In2Al2P2BiSb (Pm)

This crystal was modelled from GaAlPSb (P3m1; itself made from GaP by substitution) by replacing Ga by In, then making a 1 + 1 superlattice of Sb and Bi (11-20) planes (on the ordered crystal's own axes).

How was it computed?
We optimised the atoms and lattice with plane-wave PBE, keeping the symmetry. We then ran r2SCAN on the result. For comparison we relaxed it with the machine-learned potential MACE-MPA-0.

Computing times, on virtual CPUs of a shared Intel Xeon (Granite Rapids) server
Method | k-points | One run
PBE | 9×5×5 | 4.3 min on 1 CPU
r2SCAN | 9×5×5 | 3.6 min on 1 CPU
MACE-MPA-0 | n/a | under 1 s on 1 CPU
One run is the wall time to compute the 8-atom cell from scratch, at fixed geometry with those k-points, plus any analysis of its bands, orbitals and charges, which differs between methods.

The density of states is a broadened average over interpolated bands, and can be 20% or more from the value at the Fermi level itself. The formation energy's elemental references include orthorhombic P.

Where are the atoms?
The crystal is monoclinic (Pm). Its primitive cell in POSCAR format:
In2Al2P2BiSb
1.0
0 0 4.2666
7.2238 0.0018 0
0.0018 7.4206 0
Al P In Bi Sb
2 2 2 1 1
Direct
0 0.5322 0
0.5 0.5207 0.4999
0 0.6096 0.335
0.5 0.61 0.8314
0 0.968 0.3385
0.5 0.9674 0.8275
0 0.1497 0.0019
0.5 0.1464 0.4992

What is known of its stability?
At 0 K, MACE-MPA-0 finds a vibration that is very soft or unstable.

What does the calculation predict?
Property | Method and value
Formation energy (eV/atom) | PBE gives −0.087, MACE-MPA-0 gives −0.102
Volume per atom (Å³) | PBE gives 28.59, MACE-MPA-0 gives 28.02
Density of states within 0.4 eV of E_F (states/eV per atom) | PBE gives 0.19, r2SCAN gives 0.13

It has no band gap in PBE.